Relaxed structures: Co3Si

Biaxial strain was applied to Co3Si in the (111) plane. Positive strain is tensile. The atoms and the rest of the lattice relaxed, so that the only stress is the imposed one.

Co3Si (Pm-3m), spin-polarized, relaxed in AM05 (VASP):
{"group": "Pm-3m", "cell": {"a": 3.429}, "sites": [["Co", "3c", 0, 0.5, 0.5], ["Si", "1a", 0, 0, 0]]}

Co3Si (Pm-3m), -0.75% biaxial strain in the (111) plane, spin-polarized, relaxed in r2SCAN (our DFT code):
{"group": "R-3m", "cell": {"a": 4.937, "c": 6.114}, "sites": [["Co", "9e", 0, 0.5, 0], ["Si", "3a", 0, 0, 0]]}

Co3Si (Pm-3m), -0.75% biaxial strain in the (111) plane, spin-polarized, relaxed in PBEsol (our DFT code):
{"group": "R-3m", "cell": {"a": 4.824, "c": 5.978}, "sites": [["Co", "9e", 0, 0.5, 0], ["Si", "3a", 0, 0, 0]]}

Co3Si (Pm-3m), -0.75% biaxial strain in the (111) plane, spin-polarized, relaxed in HISS (our DFT code):
{"group": "R-3m", "cell": {"a": 5.039, "c": 6.242}, "sites": [["Co", "9e", 0, 0.5, 0], ["Si", "3a", 0, 0, 0]]}

Co3Si (Pm-3m), -0.75% biaxial strain in the (111) plane, spin-polarized, relaxed in HSE06 (our DFT code):
{"group": "R-3m", "cell": {"a": 5.036, "c": 6.237}, "sites": [["Co", "9e", 0, 0.5, 0], ["Si", "3a", 0, 0, 0]]}

Co3Si (Pm-3m), +0.75% biaxial strain in the (111) plane, spin-polarized, relaxed in r2SCAN (our DFT code):
{"group": "R-3m", "cell": {"a": 5.011, "c": 6.069}, "sites": [["Co", "9e", 0, 0.5, 0], ["Si", "3a", 0, 0, 0]]}

Co3Si (Pm-3m), +0.75% biaxial strain in the (111) plane, spin-polarized, relaxed in PBEsol (our DFT code):
{"group": "R-3m", "cell": {"a": 4.897, "c": 5.928}, "sites": [["Co", "9e", 0, 0.5, 0], ["Si", "3a", 0, 0, 0]]}

Co3Si (Pm-3m), +0.75% biaxial strain in the (111) plane, spin-polarized, relaxed in HISS (our DFT code):
{"group": "R-3m", "cell": {"a": 5.115, "c": 6.196}, "sites": [["Co", "9e", 0, 0.5, 0], ["Si", "3a", 0, 0, 0]]}

Co3Si (Pm-3m), +0.75% biaxial strain in the (111) plane, spin-polarized, relaxed in HSE06 (our DFT code):
{"group": "R-3m", "cell": {"a": 5.112, "c": 6.191}, "sites": [["Co", "9e", 0, 0.5, 0], ["Si", "3a", 0, 0, 0]]}

Co3Si (Pm-3m), +1.5% biaxial strain in the (111) plane, spin-polarized, relaxed in r2SCAN (our DFT code) (doubtful):
{"group": "R-3m", "cell": {"a": 5.049, "c": 5.873}, "sites": [["Co", "9e", 0, 0.5, 0], ["Si", "3a", 0, 0, 0]]}

Co3Si (Pm-3m), +1.5% biaxial strain in the (111) plane, spin-polarized, relaxed in PBEsol (our DFT code):
{"group": "R-3m", "cell": {"a": 4.933, "c": 5.903}, "sites": [["Co", "9e", 0, 0.5, 0], ["Si", "3a", 0, 0, 0]]}

Co3Si (Pm-3m), +1.5% biaxial strain in the (111) plane, spin-polarized, relaxed in AM05 (VASP):
{"group": "R-3m", "cell": {"a": 4.922, "c": 5.89}, "sites": [["Co", "9e", 0, 0.5, 0], ["Si", "3a", 0, 0, 0]]}

Co3Si (Pm-3m), +1.5% biaxial strain in the (111) plane, spin-polarized, relaxed in HISS (our DFT code):
{"group": "R-3m", "cell": {"a": 5.153, "c": 6.174}, "sites": [["Co", "9e", 0, 0.5, 0], ["Si", "3a", 0, 0, 0]]}

Co3Si (Pm-3m), +1.5% biaxial strain in the (111) plane, spin-polarized, relaxed in HSE06 (our DFT code):
{"group": "R-3m", "cell": {"a": 5.15, "c": 6.166}, "sites": [["Co", "9e", 0, 0.5, 0], ["Si", "3a", 0, 0, 0]]}

Co3Si (Pm-3m), +1.5% biaxial strain in the (111) plane, other dimensions held, spin-polarized, relaxed in r2SCAN (our DFT code):
{"group": "R-3m", "cell": {"a": 5.049, "c": 6.092}, "sites": [["Co", "9e", 0, 0.5, 0], ["Si", "3a", 0, 0, 0]]}

Co3Si (Pm-3m), +1.5% biaxial strain in the (111) plane, other dimensions held, spin-polarized, relaxed in PBEsol (our DFT code):
{"group": "R-3m", "cell": {"a": 4.933, "c": 5.953}, "sites": [["Co", "9e", 0, 0.5, 0], ["Si", "3a", 0, 0, 0]]}

Co3Si (Pm-3m), +1.5% biaxial strain in the (111) plane, other dimensions held, spin-polarized, relaxed in HISS (our DFT code):
{"group": "R-3m", "cell": {"a": 5.153, "c": 6.218}, "sites": [["Co", "9e", 0, 0.5, 0], ["Si", "3a", 0, 0, 0]]}

Co3Si (Pm-3m), +1.5% biaxial strain in the (111) plane, other dimensions held, spin-polarized, relaxed in HSE06 (our DFT code):
{"group": "R-3m", "cell": {"a": 5.15, "c": 6.214}, "sites": [["Co", "9e", 0, 0.5, 0], ["Si", "3a", 0, 0, 0]]}
